Relaxed structures: Nb4W2Mo3

In Nb4W2Mo3, one Nb atom in 16 (14-fold site) was replaced by Sc, Zr or Hf. All runs used one cell of 36 atoms, in which the atoms and the lattice relaxed.

Nb4W2Mo3 (P-3m1), relaxed in r2SCAN+D3(BJ)-ATM:
{"group": "P-3m1", "cell": {"a": 4.532, "c": 8.351}, "sites": [["Mo", "1a", 0, 0, 0], ["Mo", "2d", "1/3", "2/3", 0.5497], ["Nb", "2c", 0, 0, 0.3306], ["Nb", "2d", "1/3", "2/3", 0.8896], ["W", "2d", "1/3", "2/3", 0.2275]]}

Nb4W2Mo3 (P-3m1), relaxed in HSE06:
{"group": "P-3m1", "cell": {"a": 4.523, "c": 8.349}, "sites": [["Mo", "1a", 0, 0, 0], ["Mo", "2d", "1/3", "2/3", 0.5491], ["Nb", "2c", 0, 0, 0.3301], ["Nb", "2d", "1/3", "2/3", 0.8896], ["W", "2d", "1/3", "2/3", 0.2281]]}

Sc substituting for Nb (14-fold site) in Nb4W2Mo3 (P-3m1), 1 in 16, relaxed in r2SCAN:
{"group": "P3m1", "cell": {"a": 9.105, "c": 8.365}, "sites": [["Mo", "1a", 0, 0, 0.5491], ["Mo", "1b", "1/3", "2/3", 0.4536], ["Mo", "1c", "2/3", "1/3", 0.9983], ["Mo", "3d", 0.1642, 0.3285, 0.9991], ["Mo", "3d", 0.333, 0.1665, 0.4511], ["Mo", "3d", 0.5004, 0.0009, 0.5498], ["Nb", "1a", 0, 0, 0.8894], ["Nb", "1c", "2/3", "1/3", 0.3314], ["Nb", "1c", "2/3", "1/3", 0.6705], ["Nb", "3d", 0.0013, 0.5006, 0.8899], ["Nb", "3d", 0.1666, 0.3331, 0.6691], ["Nb", "3d", 0.1673, 0.3345, 0.3297], ["Nb", "3d", 0.3334, 0.1667, 0.1105], ["Sc", "1b", "1/3", "2/3", 0.1105], ["W", "1a", 0, 0, 0.2293], ["W", "1b", "1/3", "2/3", 0.7672], ["W", "3d", 0.3338, 0.1669, 0.772], ["W", "3d", 0.5027, 0.0055, 0.229]]}

Sc substituting for Nb (14-fold site) in Nb4W2Mo3 (P-3m1), 1 in 16, relaxed in PBEsol:
{"group": "P3m1", "cell": {"a": 9.039, "c": 8.303}, "sites": [["Mo", "1a", 0, 0, 0.5498], ["Mo", "1b", "1/3", "2/3", 0.4527], ["Mo", "1c", "2/3", "1/3", 0.9984], ["Mo", "3d", 0.1645, 0.329, 0.9992], ["Mo", "3d", 0.3331, 0.1665, 0.4504], ["Mo", "3d", 0.5004, 0.0007, 0.5502], ["Nb", "1a", 0, 0, 0.8895], ["Nb", "1c", "2/3", "1/3", 0.3317], ["Nb", "1c", "2/3", "1/3", 0.6699], ["Nb", "3d", 0.0012, 0.5006, 0.89], ["Nb", "3d", 0.1666, 0.3331, 0.6688], ["Nb", "3d", 0.1672, 0.3344, 0.3303], ["Nb", "3d", 0.3334, 0.1667, 0.1105], ["Sc", "1b", "1/3", "2/3", 0.1105], ["W", "1a", 0, 0, 0.2287], ["W", "1b", "1/3", "2/3", 0.7682], ["W", "3d", 0.3337, 0.1669, 0.7724], ["W", "3d", 0.5024, 0.0049, 0.2284]]}

Sc substituting for Nb (14-fold site) in Nb4W2Mo3 (P-3m1), 1 in 16, relaxed in r2SCAN+D3(BJ)-ATM:
{"group": "P3m1", "cell": {"a": 9.081, "c": 8.343}, "sites": [["Mo", "1a", 0, 0, 0.5467], ["Mo", "1b", "1/3", "2/3", 0.4507], ["Mo", "1c", "2/3", "1/3", 0.0017], ["Mo", "3d", 0.0003, 0.5002, 0.5491], ["Mo", "3d", 0.169, 0.3381, 0.0009], ["Mo", "3d", 0.3342, 0.1671, 0.4501], ["Nb", "1b", "1/3", "2/3", 0.1106], ["Nb", "1c", "2/3", "1/3", 0.3296], ["Nb", "1c", "2/3", "1/3", 0.6685], ["Nb", "3d", 0.1661, 0.3321, 0.6702], ["Nb", "3d", 0.1667, 0.3335, 0.3309], ["Nb", "3d", 0.332, 0.166, 0.11], ["Nb", "3d", 0.5001, 0.0001, 0.8896], ["Sc", "1a", 0, 0, 0.8895], ["W", "1a", 0, 0, 0.2325], ["W", "1b", "1/3", "2/3", 0.7708], ["W", "3d", 0.3387, 0.1693, 0.7711], ["W", "3d", 0.5002, 0.0005, 0.228]]}

Sc substituting for Nb (14-fold site) in Nb4W2Mo3 (P-3m1), 1 in 16, relaxed in HSE06:
{"group": "P3m1", "cell": {"a": 9.067, "c": 8.338}, "sites": [["Mo", "1a", 0, 0, 0.5456], ["Mo", "1b", "1/3", "2/3", 0.4513], ["Mo", "1c", "2/3", "1/3", 0.0018], ["Mo", "3d", 0.0004, 0.5002, 0.5483], ["Mo", "3d", 0.1694, 0.3389, 0.0012], ["Mo", "3d", 0.3343, 0.1671, 0.4505], ["Nb", "1b", "1/3", "2/3", 0.1104], ["Nb", "1c", "2/3", "1/3", 0.329], ["Nb", "1c", "2/3", "1/3", 0.6688], ["Nb", "3d", 0.166, 0.332, 0.6707], ["Nb", "3d", 0.1667, 0.3335, 0.3306], ["Nb", "3d", 0.3319, 0.1659, 0.11], ["Nb", "3d", 0.5001, 0.0001, 0.8897], ["Sc", "1a", 0, 0, 0.8895], ["W", "1a", 0, 0, 0.2335], ["W", "1b", "1/3", "2/3", 0.7701], ["W", "3d", 0.3393, 0.1697, 0.7703], ["W", "3d", 0.5003, 0.0006, 0.2286]]}

Zr substituting for Nb (14-fold site) in Nb4W2Mo3 (P-3m1), 1 in 16, relaxed in r2SCAN:
{"group": "P3m1", "cell": {"a": 9.105, "c": 8.385}, "sites": [["Mo", "1a", 0, 0, 0.5465], ["Mo", "1b", "1/3", "2/3", 0.4504], ["Mo", "1c", "2/3", "1/3", 0.0012], ["Mo", "3d", 0.0003, 0.5002, 0.5489], ["Mo", "3d", 0.1687, 0.3374, 0.0011], ["Mo", "3d", 0.3343, 0.1672, 0.4504], ["Nb", "1b", "1/3", "2/3", 0.1102], ["Nb", "1c", "2/3", "1/3", 0.3303], ["Nb", "1c", "2/3", "1/3", 0.6691], ["Nb", "3d", 0.167, 0.3339, 0.669], ["Nb", "3d", 0.167, 0.3341, 0.3305], ["Nb", "3d", 0.334, 0.167, 0.1112], ["Nb", "3d", 0.5001, 0.0001, 0.8895], ["W", "1a", 0, 0, 0.2321], ["W", "1b", "1/3", "2/3", 0.7711], ["W", "3d", 0.3378, 0.1689, 0.771], ["W", "3d", 0.5002, 0.0004, 0.2281], ["Zr", "1a", 0, 0, 0.8898]]}

Zr substituting for Nb (14-fold site) in Nb4W2Mo3 (P-3m1), 1 in 16, relaxed in PBEsol:
{"group": "P3m1", "cell": {"a": 9.04, "c": 8.323}, "sites": [["Mo", "1a", 0, 0, 0.5502], ["Mo", "1b", "1/3", "2/3", 0.4527], ["Mo", "1c", "2/3", "1/3", 0.999], ["Mo", "3d", 0.1648, 0.3296, 0.9989], ["Mo", "3d", 0.3331, 0.1665, 0.4504], ["Mo", "3d", 0.5004, 0.0009, 0.5501], ["Nb", "1a", 0, 0, 0.8898], ["Nb", "1c", "2/3", "1/3", 0.3313], ["Nb", "1c", "2/3", "1/3", 0.6692], ["Nb", "3d", 0.1663, 0.3327, 0.6691], ["Nb", "3d", 0.1663, 0.3327, 0.3315], ["Nb", "3d", 0.3334, 0.1667, 0.1105], ["Nb", "3d", 0.5003, 0.0007, 0.8888], ["W", "1a", 0, 0, 0.2283], ["W", "1b", "1/3", "2/3", 0.7687], ["W", "3d", 0.3336, 0.1668, 0.7723], ["W", "3d", 0.502, 0.0041, 0.2285], ["Zr", "1b", "1/3", "2/3", 0.1103]]}

Zr substituting for Nb (14-fold site) in Nb4W2Mo3 (P-3m1), 1 in 16, relaxed in r2SCAN+D3(BJ)-ATM:
{"group": "P3m1", "cell": {"a": 9.082, "c": 8.362}, "sites": [["Mo", "1a", 0, 0, 0.5467], ["Mo", "1b", "1/3", "2/3", 0.4503], ["Mo", "1c", "2/3", "1/3", 0.0012], ["Mo", "3d", 0.0003, 0.5001, 0.5491], ["Mo", "3d", 0.1687, 0.3373, 0.0011], ["Mo", "3d", 0.3343, 0.1671, 0.4503], ["Nb", "1b", "1/3", "2/3", 0.1102], ["Nb", "1c", "2/3", "1/3", 0.3304], ["Nb", "1c", "2/3", "1/3", 0.669], ["Nb", "3d", 0.1669, 0.3339, 0.6689], ["Nb", "3d", 0.167, 0.334, 0.3306], ["Nb", "3d", 0.3339, 0.167, 0.1112], ["Nb", "3d", 0.5, 0.0001, 0.8895], ["W", "1a", 0, 0, 0.2319], ["W", "1b", "1/3", "2/3", 0.7712], ["W", "3d", 0.3377, 0.1689, 0.7711], ["W", "3d", 0.5002, 0.0004, 0.228], ["Zr", "1a", 0, 0, 0.8898]]}

Zr substituting for Nb (14-fold site) in Nb4W2Mo3 (P-3m1), 1 in 16, relaxed in HSE06:
{"group": "P3m1", "cell": {"a": 9.062, "c": 8.361}, "sites": [["Mo", "1a", 0, 0, 0.546], ["Mo", "1b", "1/3", "2/3", 0.4508], ["Mo", "1c", "2/3", "1/3", 0.0013], ["Mo", "3d", 0.0004, 0.5002, 0.5485], ["Mo", "3d", 0.1688, 0.3377, 0.0012], ["Mo", "3d", 0.3344, 0.1672, 0.4508], ["Nb", "1b", "1/3", "2/3", 0.11], ["Nb", "1c", "2/3", "1/3", 0.3299], ["Nb", "1c", "2/3", "1/3", 0.6694], ["Nb", "3d", 0.1669, 0.3338, 0.6693], ["Nb", "3d", 0.1671, 0.3341, 0.3302], ["Nb", "3d", 0.3339, 0.167, 0.1112], ["Nb", "3d", 0.5001, 0.0001, 0.8896], ["W", "1a", 0, 0, 0.2326], ["W", "1b", "1/3", "2/3", 0.7705], ["W", "3d", 0.338, 0.169, 0.7704], ["W", "3d", 0.5002, 0.0005, 0.2287], ["Zr", "1a", 0, 0, 0.8899]]}

Hf substituting for Nb (14-fold site) in Nb4W2Mo3 (P-3m1), 1 in 16, relaxed in r2SCAN:
{"group": "P3m1", "cell": {"a": 9.102, "c": 8.38}, "sites": [["Hf", "1b", "1/3", "2/3", 0.1105], ["Mo", "1a", 0, 0, 0.5495], ["Mo", "1b", "1/3", "2/3", 0.4529], ["Mo", "1c", "2/3", "1/3", 0.9988], ["Mo", "3d", 0.1647, 0.3294, 0.999], ["Mo", "3d", 0.3331, 0.1665, 0.451], ["Mo", "3d", 0.5004, 0.0009, 0.5498], ["Nb", "1a", 0, 0, 0.8895], ["Nb", "1c", "2/3", "1/3", 0.331], ["Nb", "1c", "2/3", "1/3", 0.6699], ["Nb", "3d", 0.0003, 0.5002, 0.8895], ["Nb", "3d", 0.1664, 0.3327, 0.6693], ["Nb", "3d", 0.1668, 0.3335, 0.3303], ["Nb", "3d", 0.3334, 0.1667, 0.1105], ["W", "1a", 0, 0, 0.2289], ["W", "1b", "1/3", "2/3", 0.7685], ["W", "3d", 0.3337, 0.1669, 0.772], ["W", "3d", 0.5021, 0.0042, 0.2289]]}

Hf substituting for Nb (14-fold site) in Nb4W2Mo3 (P-3m1), 1 in 16, relaxed in PBEsol:
{"group": "P3m1", "cell": {"a": 9.038, "c": 8.319}, "sites": [["Hf", "1b", "1/3", "2/3", 0.1104], ["Mo", "1a", 0, 0, 0.55], ["Mo", "1b", "1/3", "2/3", 0.4523], ["Mo", "1c", "2/3", "1/3", 0.9989], ["Mo", "3d", 0.1649, 0.3297, 0.999], ["Mo", "3d", 0.3331, 0.1665, 0.4504], ["Mo", "3d", 0.5004, 0.0008, 0.5502], ["Nb", "1a", 0, 0, 0.8896], ["Nb", "1c", "2/3", "1/3", 0.3315], ["Nb", "1c", "2/3", "1/3", 0.6694], ["Nb", "3d", 0.0002, 0.5001, 0.8895], ["Nb", "3d", 0.1664, 0.3328, 0.6689], ["Nb", "3d", 0.1667, 0.3334, 0.3309], ["Nb", "3d", 0.3334, 0.1667, 0.1105], ["W", "1a", 0, 0, 0.2283], ["W", "1b", "1/3", "2/3", 0.7691], ["W", "3d", 0.3337, 0.1668, 0.7724], ["W", "3d", 0.5019, 0.0039, 0.2284]]}

Hf substituting for Nb (14-fold site) in Nb4W2Mo3 (P-3m1), 1 in 16, relaxed in r2SCAN+D3(BJ)-ATM:
{"group": "P3m1", "cell": {"a": 9.079, "c": 8.357}, "sites": [["Hf", "1a", 0, 0, 0.8896], ["Mo", "1a", 0, 0, 0.5473], ["Mo", "1b", "1/3", "2/3", 0.4504], ["Mo", "1c", "2/3", "1/3", 0.0012], ["Mo", "3d", 0.0003, 0.5001, 0.5492], ["Mo", "3d", 0.1686, 0.3371, 0.001], ["Mo", "3d", 0.3342, 0.1671, 0.4501], ["Nb", "1b", "1/3", "2/3", 0.1105], ["Nb", "1c", "2/3", "1/3", 0.3301], ["Nb", "1c", "2/3", "1/3", 0.6688], ["Nb", "3d", 0.1666, 0.3331, 0.6696], ["Nb", "3d", 0.167, 0.3339, 0.3308], ["Nb", "3d", 0.333, 0.1665, 0.1105], ["Nb", "3d", 0.5, 0.0001, 0.8895], ["W", "1a", 0, 0, 0.2313], ["W", "1b", "1/3", "2/3", 0.7712], ["W", "3d", 0.3374, 0.1687, 0.7712], ["W", "3d", 0.5002, 0.0004, 0.228]]}

Hf substituting for Nb (14-fold site) in Nb4W2Mo3 (P-3m1), 1 in 16, relaxed in HSE06:
{"group": "P3m1", "cell": {"a": 9.061, "c": 8.356}, "sites": [["Hf", "1a", 0, 0, 0.8897], ["Mo", "1a", 0, 0, 0.5464], ["Mo", "1b", "1/3", "2/3", 0.4509], ["Mo", "1c", "2/3", "1/3", 0.0013], ["Mo", "3d", 0.0003, 0.5002, 0.5485], ["Mo", "3d", 0.1689, 0.3378, 0.0011], ["Mo", "3d", 0.3343, 0.1672, 0.4506], ["Nb", "1b", "1/3", "2/3", 0.1103], ["Nb", "1c", "2/3", "1/3", 0.3297], ["Nb", "1c", "2/3", "1/3", 0.6691], ["Nb", "3d", 0.1666, 0.3331, 0.6699], ["Nb", "3d", 0.167, 0.334, 0.3304], ["Nb", "3d", 0.333, 0.1665, 0.1106], ["Nb", "3d", 0.5, 0.0001, 0.8896], ["W", "1a", 0, 0, 0.2323], ["W", "1b", "1/3", "2/3", 0.7704], ["W", "3d", 0.338, 0.169, 0.7705], ["W", "3d", 0.5002, 0.0005, 0.2286]]}
